Relaxed structures: GeSi9

In GeSi9, one Ge atom in 4 was replaced by Ga or Bi. All runs used one cell of 40 atoms, in which the atoms and the lattice relaxed.

GeSi9 (R3m), relaxed in LDA (CP2K):
{"group": "R3m", "cell": {"a": 3.827, "c": 46.765}, "sites": [["Ge", "3a", 0, 0, 0.6999], ["Si", "3a", 0, 0, 0.1004], ["Si", "3a", 0, 0, 0.1504], ["Si", "3a", 0, 0, 0.2995], ["Si", "3a", 0, 0, 0.3493], ["Si", "3a", 0, 0, 0.5001], ["Si", "3a", 0, 0, 0.55], ["Si", "3a", 0, 0, 0.7507], ["Si", "3a", 0, 0, 0.8998], ["Si", "3a", 0, 0, 0.9497]]}

Ga substituting for Ge in GeSi9 (R3m), 1 in 4, spin-polarized, relaxed in r2SCAN (VASP):
{"group": "R3m", "cell": {"a": 7.716, "c": 47.406}, "sites": [["Ga", "3a", 0, 0, 0.2991], ["Ge", "9b", 0.1675, 0.3349, 0.6333], ["Si", "3a", 0, 0, 0.0512], ["Si", "3a", 0, 0, 0.1007], ["Si", "3a", 0, 0, 0.2489], ["Si", "3a", 0, 0, 0.4497], ["Si", "3a", 0, 0, 0.4993], ["Si", "3a", 0, 0, 0.6508], ["Si", "3a", 0, 0, 0.7004], ["Si", "3a", 0, 0, 0.8498], ["Si", "3a", 0, 0, 0.8996], ["Si", "9b", 0.0003, 0.5002, 0.4999], ["Si", "9b", 0.0006, 0.5003, 0.2492], ["Si", "9b", 0.0006, 0.5003, 0.8991], ["Si", "9b", 0.0006, 0.5003, 0.4502], ["Si", "9b", 0.0018, 0.5009, 0.7007], ["Si", "9b", 0.1667, 0.3335, 0.3837], ["Si", "9b", 0.1669, 0.3338, 0.4334], ["Si", "9b", 0.1674, 0.3348, 0.1828], ["Si", "9b", 0.1675, 0.3351, 0.9846]]}

Ga substituting for Ge in GeSi9 (R3m), 1 in 4, spin-polarized, relaxed in PBEsol (GPAW):
{"group": "R3m", "cell": {"a": 7.721, "c": 47.442}, "sites": [["Ga", "3a", 0, 0, 0.2989], ["Ge", "9b", 0.1676, 0.3351, 0.6333], ["Si", "3a", 0, 0, 0.0514], ["Si", "3a", 0, 0, 0.1009], ["Si", "3a", 0, 0, 0.2485], ["Si", "3a", 0, 0, 0.4495], ["Si", "3a", 0, 0, 0.4991], ["Si", "3a", 0, 0, 0.6509], ["Si", "3a", 0, 0, 0.7004], ["Si", "3a", 0, 0, 0.8498], ["Si", "3a", 0, 0, 0.8996], ["Si", "9b", 0.0002, 0.5001, 0.899], ["Si", "9b", 0.0004, 0.5002, 0.4999], ["Si", "9b", 0.0006, 0.5003, 0.2491], ["Si", "9b", 0.0008, 0.5004, 0.4502], ["Si", "9b", 0.0021, 0.5011, 0.7008], ["Si", "9b", 0.1668, 0.3336, 0.3837], ["Si", "9b", 0.167, 0.334, 0.4334], ["Si", "9b", 0.1672, 0.3345, 0.9848], ["Si", "9b", 0.1676, 0.3352, 0.1827]]}

Ga substituting for Ge in GeSi9 (R3m), 1 in 4, spin-polarized, relaxed in LDA (CP2K):
{"group": "R3m", "cell": {"a": 7.643, "c": 46.946}, "sites": [["Ga", "3a", 0, 0, 0.299], ["Ge", "9b", 0.1676, 0.3351, 0.6333], ["Si", "3a", 0, 0, 0.0512], ["Si", "3a", 0, 0, 0.1007], ["Si", "3a", 0, 0, 0.2489], ["Si", "3a", 0, 0, 0.4496], ["Si", "3a", 0, 0, 0.4992], ["Si", "3a", 0, 0, 0.6507], ["Si", "3a", 0, 0, 0.7003], ["Si", "3a", 0, 0, 0.8499], ["Si", "3a", 0, 0, 0.8997], ["Si", "9b", 0.0004, 0.5002, 0.4999], ["Si", "9b", 0.0005, 0.5002, 0.8991], ["Si", "9b", 0.0006, 0.5003, 0.2493], ["Si", "9b", 0.0007, 0.5004, 0.4502], ["Si", "9b", 0.002, 0.501, 0.7006], ["Si", "9b", 0.1668, 0.3335, 0.3837], ["Si", "9b", 0.167, 0.334, 0.4334], ["Si", "9b", 0.1675, 0.335, 0.1828], ["Si", "9b", 0.1676, 0.3353, 0.9846]]}

Bi substituting for Ge in GeSi9 (R3m), 1 in 4, relaxed in r2SCAN (VASP):
{"group": "R3m", "cell": {"a": 7.768, "c": 47.428}, "sites": [["Bi", "3a", 0, 0, 0.7003], ["Ge", "9b", 0.1682, 0.3363, 0.0338], ["Si", "3a", 0, 0, 0.1007], ["Si", "3a", 0, 0, 0.1504], ["Si", "3a", 0, 0, 0.2992], ["Si", "3a", 0, 0, 0.3488], ["Si", "3a", 0, 0, 0.5013], ["Si", "3a", 0, 0, 0.5507], ["Si", "3a", 0, 0, 0.7564], ["Si", "3a", 0, 0, 0.8983], ["Si", "3a", 0, 0, 0.9477], ["Si", "9b", 0.0007, 0.5004, 0.8996], ["Si", "9b", 0.0009, 0.5004, 0.7513], ["Si", "9b", 0.0013, 0.5007, 0.9494], ["Si", "9b", 0.0023, 0.5012, 0.1513], ["Si", "9b", 0.0054, 0.5027, 0.1017], ["Si", "9b", 0.1672, 0.3345, 0.8831], ["Si", "9b", 0.1673, 0.3346, 0.8334], ["Si", "9b", 0.1682, 0.3364, 0.6313], ["Si", "9b", 0.1807, 0.3615, 0.6805]]}

Bi substituting for Ge in GeSi9 (R3m), 1 in 4, relaxed in PBEsol (GPAW):
{"group": "R3m", "cell": {"a": 7.771, "c": 47.402}, "sites": [["Bi", "3a", 0, 0, 0.2996], ["Ge", "9b", 0.0035, 0.5017, 0.2995], ["Si", "3a", 0, 0, 0.0523], ["Si", "3a", 0, 0, 0.1018], ["Si", "3a", 0, 0, 0.2434], ["Si", "3a", 0, 0, 0.4492], ["Si", "3a", 0, 0, 0.4987], ["Si", "3a", 0, 0, 0.6514], ["Si", "3a", 0, 0, 0.7009], ["Si", "3a", 0, 0, 0.8495], ["Si", "3a", 0, 0, 0.8991], ["Si", "9b", 0.0012, 0.5006, 0.5], ["Si", "9b", 0.0012, 0.5006, 0.4503], ["Si", "9b", 0.0028, 0.5014, 0.7022], ["Si", "9b", 0.028, 0.514, 0.6529], ["Si", "9b", 0.1671, 0.3342, 0.4338], ["Si", "9b", 0.1672, 0.3344, 0.5819], ["Si", "9b", 0.1674, 0.3348, 0.384], ["Si", "9b", 0.1678, 0.3357, 0.1819], ["Si", "9b", 0.1696, 0.3393, 0.2316]]}

Bi substituting for Ge in GeSi9 (R3m), 1 in 4, relaxed in LDA (CP2K):
{"group": "R3m", "cell": {"a": 7.696, "c": 46.909}, "sites": [["Bi", "3a", 0, 0, 0.7002], ["Ge", "9b", 0.1684, 0.3367, 0.0338], ["Si", "3a", 0, 0, 0.1007], ["Si", "3a", 0, 0, 0.1504], ["Si", "3a", 0, 0, 0.2992], ["Si", "3a", 0, 0, 0.3488], ["Si", "3a", 0, 0, 0.5012], ["Si", "3a", 0, 0, 0.5508], ["Si", "3a", 0, 0, 0.7563], ["Si", "3a", 0, 0, 0.8983], ["Si", "3a", 0, 0, 0.9478], ["Si", "9b", 0.0007, 0.5003, 0.8996], ["Si", "9b", 0.001, 0.5005, 0.7513], ["Si", "9b", 0.0014, 0.5007, 0.9495], ["Si", "9b", 0.0023, 0.5011, 0.1514], ["Si", "9b", 0.0057, 0.5028, 0.1016], ["Si", "9b", 0.1672, 0.3345, 0.8831], ["Si", "9b", 0.1673, 0.3346, 0.8333], ["Si", "9b", 0.1681, 0.3363, 0.6313], ["Si", "9b", 0.181, 0.362, 0.6806]]}
